Relaxed structures: Ag7In

In Ag7In, every In atom was replaced by Cd, Tl or Pb. Each began in the structure of Ag7In, and the atoms and the lattice relaxed within its symmetry.

Ag7In (Fm-3m), relaxed in r2SCAN+rVV10 (our DFT code):
{"group": "Fm-3m", "cell": {"a": 8.233}, "sites": [["Ag", "4a", 0, 0, 0], ["Ag", "24d", 0, 0.25, 0.25], ["In", "4b", 0, 0, 0.5]]}

Ag7In (Fm-3m), relaxed in SCAN+rVV10 (VASP):
{"group": "Fm-3m", "cell": {"a": 8.205}, "sites": [["Ag", "4a", 0, 0, 0], ["Ag", "24d", 0, 0.25, 0.25], ["In", "4b", 0, 0, 0.5]]}

Ag7In (Fm-3m), relaxed in vdW-DF-C09 (SIESTA):
{"group": "Fm-3m", "cell": {"a": 8.228}, "sites": [["Ag", "4a", 0, 0, 0], ["Ag", "24d", 0, 0.25, 0.25], ["In", "4b", 0, 0, 0.5]]}

Ag7Cd (Fm-3m), relaxed in r2SCAN (our DFT code):
{"group": "Fm-3m", "cell": {"a": 8.257}, "sites": [["Ag", "4a", 0, 0, 0], ["Ag", "24d", 0, 0.25, 0.25], ["Cd", "4b", 0, 0, 0.5]]}

Ag7Cd (Fm-3m), relaxed in PBEsol (our DFT code):
{"group": "Fm-3m", "cell": {"a": 8.16}, "sites": [["Ag", "4a", 0, 0, 0], ["Ag", "24d", 0, 0.25, 0.25], ["Cd", "4b", 0, 0, 0.5]]}

Ag7Cd (Fm-3m), relaxed in r2SCAN+rVV10 (our DFT code):
{"group": "Fm-3m", "cell": {"a": 8.2}, "sites": [["Ag", "4a", 0, 0, 0], ["Ag", "24d", 0, 0.25, 0.25], ["Cd", "4b", 0, 0, 0.5]]}

Ag7Cd (Fm-3m), relaxed in SCAN+rVV10 (VASP):
{"group": "Fm-3m", "cell": {"a": 8.174}, "sites": [["Ag", "4a", 0, 0, 0], ["Ag", "24d", 0, 0.25, 0.25], ["Cd", "4b", 0, 0, 0.5]]}

Ag7Cd (Fm-3m), relaxed in HSE06 (our DFT code):
{"group": "Fm-3m", "cell": {"a": 8.326}, "sites": [["Ag", "4a", 0, 0, 0], ["Ag", "24d", 0, 0.25, 0.25], ["Cd", "4b", 0, 0, 0.5]]}

Ag7Tl (Fm-3m), relaxed in PBEsol (our DFT code):
{"group": "Fm-3m", "cell": {"a": 8.242}, "sites": [["Ag", "4a", 0, 0, 0], ["Ag", "24d", 0, 0.25, 0.25], ["Tl", "4b", 0, 0, 0.5]]}

Ag7Tl (Fm-3m), relaxed in r2SCAN+rVV10 (our DFT code):
{"group": "Fm-3m", "cell": {"a": 8.288}, "sites": [["Ag", "4a", 0, 0, 0], ["Ag", "24d", 0, 0.25, 0.25], ["Tl", "4b", 0, 0, 0.5]]}

Ag7Tl (Fm-3m), relaxed in SCAN+rVV10 (VASP):
{"group": "Fm-3m", "cell": {"a": 8.262}, "sites": [["Ag", "4a", 0, 0, 0], ["Ag", "24d", 0, 0.25, 0.25], ["Tl", "4b", 0, 0, 0.5]]}

Ag7Tl (Fm-3m), relaxed in HSE06 (our DFT code):
{"group": "Fm-3m", "cell": {"a": 8.404}, "sites": [["Ag", "4a", 0, 0, 0], ["Ag", "24d", 0, 0.25, 0.25], ["Tl", "4b", 0, 0, 0.5]]}

Ag7Pb (Fm-3m), relaxed in PBEsol (our DFT code):
{"group": "Fm-3m", "cell": {"a": 8.302}, "sites": [["Ag", "4a", 0, 0, 0], ["Ag", "24d", 0, 0.25, 0.25], ["Pb", "4b", 0, 0, 0.5]]}

Ag7Pb (Fm-3m), relaxed in r2SCAN+rVV10 (our DFT code):
{"group": "Fm-3m", "cell": {"a": 8.348}, "sites": [["Ag", "4a", 0, 0, 0], ["Ag", "24d", 0, 0.25, 0.25], ["Pb", "4b", 0, 0, 0.5]]}

Ag7Pb (Fm-3m), relaxed in SCAN+rVV10 (VASP):
{"group": "Fm-3m", "cell": {"a": 8.337}, "sites": [["Ag", "4a", 0, 0, 0], ["Ag", "24d", 0, 0.25, 0.25], ["Pb", "4b", 0, 0, 0.5]]}

Ag7Pb (Fm-3m), relaxed in HSE06 (our DFT code):
{"group": "Fm-3m", "cell": {"a": 8.469}, "sites": [["Ag", "4a", 0, 0, 0], ["Ag", "24d", 0, 0.25, 0.25], ["Pb", "4b", 0, 0, 0.5]]}

Ag7Pb (Fm-3m), relaxed in vdW-DF-C09 (SIESTA):
{"group": "Fm-3m", "cell": {"a": 8.342}, "sites": [["Ag", "4a", 0, 0, 0], ["Ag", "24d", 0, 0.25, 0.25], ["Pb", "4b", 0, 0, 0.5]]}

Ag7Cd (Fm-3m), held on the lattice of Ag7In, relaxed in r2SCAN (our DFT code):
{"group": "Fm-3m", "cell": {"a": 8.289}, "sites": [["Ag", "4a", 0, 0, 0], ["Ag", "24d", 0, 0.25, 0.25], ["Cd", "4b", 0, 0, 0.5]]}

Ag7Cd (Fm-3m), held on the lattice of Ag7In, relaxed in PBEsol (our DFT code):
{"group": "Fm-3m", "cell": {"a": 8.192}, "sites": [["Ag", "4a", 0, 0, 0], ["Ag", "24d", 0, 0.25, 0.25], ["Cd", "4b", 0, 0, 0.5]]}

Ag7Cd (Fm-3m), held on the lattice of Ag7In, relaxed in r2SCAN+rVV10 (our DFT code):
{"group": "Fm-3m", "cell": {"a": 8.233}, "sites": [["Ag", "4a", 0, 0, 0], ["Ag", "24d", 0, 0.25, 0.25], ["Cd", "4b", 0, 0, 0.5]]}

Ag7Cd (Fm-3m), held on the lattice of Ag7In, relaxed in SCAN+rVV10 (VASP):
{"group": "Fm-3m", "cell": {"a": 8.205}, "sites": [["Ag", "4a", 0, 0, 0], ["Ag", "24d", 0, 0.25, 0.25], ["Cd", "4b", 0, 0, 0.5]]}

Ag7Cd (Fm-3m), held on the lattice of Ag7In, relaxed in HSE06 (our DFT code):
{"group": "Fm-3m", "cell": {"a": 8.344}, "sites": [["Ag", "4a", 0, 0, 0], ["Ag", "24d", 0, 0.25, 0.25], ["Cd", "4b", 0, 0, 0.5]]}
